Relaxed structures: MoPt3

One point defect at a time was put into MoPt3: Pt vacancy (site 1 of 2); Pt vacancy (site 2 of 2). The perfect cell has 36 atoms. Its lattice was held, and the atoms relaxed.

A neutral Pt vacancy (site 1 of 2) in MoPt3 (I4/mmm), 36-atom cell, relaxed in r2SCAN (VASP):
{"group": "I4/mmm", "cell": {"a": 11.649, "c": 8.067}, "sites": [["Mo", "2a", 0, 0, 0], ["Mo", "8h", 0.1661, 0.1661, 0.5], ["Mo", "8i", 0, 0.3337, 0], ["Pt", "4d", 0, 0.5, 0.25], ["Pt", "8h", 0.1681, 0.1681, 0], ["Pt", "8j", 0, 0.3323, 0.5], ["Pt", "16k", 0.1664, 0.3336, 0.25], ["Pt", "16n", 0, 0.1623, 0.2569]]}

A neutral Pt vacancy (site 1 of 2) in MoPt3 (I4/mmm), 36-atom cell, relaxed in PBEsol (VASP):
{"group": "I4/mmm", "cell": {"a": 11.591, "c": 7.994}, "sites": [["Mo", "2a", 0, 0, 0], ["Mo", "8h", 0.1657, 0.1657, 0.5], ["Mo", "8i", 0, 0.3336, 0], ["Pt", "4d", 0, 0.5, 0.25], ["Pt", "8h", 0.1682, 0.1682, 0], ["Pt", "8j", 0, 0.3323, 0.5], ["Pt", "16k", 0.1664, 0.3336, 0.25], ["Pt", "16n", 0, 0.1625, 0.2557]]}

A neutral Pt vacancy (site 2 of 2) in MoPt3 (I4/mmm), 36-atom cell, relaxed in r2SCAN (VASP):
{"group": "I-4m2", "cell": {"a": 11.649, "c": 8.067}, "sites": [["Mo", "2a", 0, 0, 0], ["Mo", "8g", 0.1668, 0.1668, 0.5], ["Mo", "8i", 0, 0.3345, 0.9972], ["Pt", "2b", 0, 0, 0.5], ["Pt", "2c", 0, 0.5, 0.25], ["Pt", "8g", 0.1673, 0.1673, 0], ["Pt", "8h", 0.1629, 0.3371, 0.75], ["Pt", "8h", 0.1664, 0.3336, 0.25], ["Pt", "8i", 0, 0.168, 0.7489], ["Pt", "8i", 0, 0.1682, 0.248], ["Pt", "8i", 0, 0.3399, 0.5057]]}

A neutral Pt vacancy (site 2 of 2) in MoPt3 (I4/mmm), 36-atom cell, relaxed in PBEsol (VASP):
{"group": "I-4m2", "cell": {"a": 11.591, "c": 7.994}, "sites": [["Mo", "2a", 0, 0, 0], ["Mo", "8g", 0.1668, 0.1668, 0.5], ["Mo", "8i", 0, 0.3344, 0.9974], ["Pt", "2b", 0, 0, 0.5], ["Pt", "2c", 0, 0.5, 0.25], ["Pt", "8g", 0.1673, 0.1673, 0], ["Pt", "8h", 0.1631, 0.3369, 0.75], ["Pt", "8h", 0.1664, 0.3336, 0.25], ["Pt", "8i", 0, 0.1679, 0.749], ["Pt", "8i", 0, 0.1683, 0.2481], ["Pt", "8i", 0, 0.3394, 0.5053]]}
